Relaxed structures: BiSe

The crystal structure of BiSe was changed from P-3m1 to P21/c, rocksalt or wurtzite. The composition was held, and the atoms and the lattice relaxed within each structure's symmetry.

BiSe (P63mc), unstable to distortion according to a learned potential, relaxed in PBE+D3(BJ) (GPAW):
{"group": "P6_3mc", "cell": {"a": 3.768, "c": 9.734}, "sites": [["Bi", "2b", "1/3", "2/3", 0.035], ["Se", "2b", "1/3", "2/3", 0.341]]}
